Relaxed structures: BaZrSb6

Biaxial strain was applied to BaZrSb6 in the (001) plane. Positive strain is tensile. Indices refer to the conventional cell of the ordered crystal (C2/m). The atoms and the rest of the lattice relaxed, so that the only stress is the imposed one.

BaZrSb6 (C2/m), -2.4% biaxial strain in the (001) plane, relaxed in PBE (VASP):
{"group": "C2/m", "cell": {"a": 14.904, "b": 4.202, "c": 9.726, "beta": 123.62}, "sites": [["Ba", "2a", 0, 0, 0], ["Sb", "4i", 0.0061, 0.5, 0.2888], ["Sb", "4i", 0.2189, 0.5, 0.8295], ["Sb", "4i", 0.2411, 0, 0.6396], ["Zr", "2c", 0, 0, 0.5]]}

BaZrSb6 (C2/m), -1.2% biaxial strain in the (001) plane, relaxed in PBE (VASP):
{"group": "C2/m", "cell": {"a": 15.089, "b": 4.254, "c": 9.672, "beta": 124.38}, "sites": [["Ba", "2a", 0, 0, 0], ["Sb", "4i", 0.0034, 0.5, 0.2875], ["Sb", "4i", 0.2198, 0.5, 0.8326], ["Sb", "4i", 0.2403, 0, 0.6424], ["Zr", "2c", 0, 0, 0.5]]}

BaZrSb6 (C2/m), +1.2% biaxial strain in the (001) plane, relaxed in PBE (VASP):
{"group": "C2/m", "cell": {"a": 15.455, "b": 4.357, "c": 9.576, "beta": 125.74}, "sites": [["Ba", "2a", 0, 0, 0], ["Sb", "4i", 0.0015, 0.5, 0.7147], ["Sb", "4i", 0.2212, 0.5, 0.8375], ["Sb", "4i", 0.2376, 0, 0.6456], ["Zr", "2c", 0, 0, 0.5]]}

BaZrSb6 (C2/m), +2.4% biaxial strain in the (001) plane, relaxed in PBE (VASP):
{"group": "C2/m", "cell": {"a": 15.638, "b": 4.409, "c": 9.529, "beta": 126.43}, "sites": [["Ba", "2a", 0, 0, 0], ["Sb", "4i", 0.0037, 0.5, 0.7157], ["Sb", "4i", 0.2217, 0.5, 0.8393], ["Sb", "4i", 0.2358, 0, 0.6459], ["Zr", "2c", 0, 0, 0.5]]}

BaZrSb6 (C2/m), +2.4% biaxial strain in the (001) plane, other dimensions held, relaxed in PBE (VASP):
{"group": "C2/m", "cell": {"a": 15.639, "b": 4.409, "c": 9.7, "beta": 125.74}, "sites": [["Ba", "2a", 0, 0, 0], ["Sb", "4i", 0.0016, 0.5, 0.7128], ["Sb", "4i", 0.2197, 0.5, 0.8384], ["Sb", "4i", 0.2355, 0, 0.6508], ["Zr", "2c", 0, 0, 0.5]]}
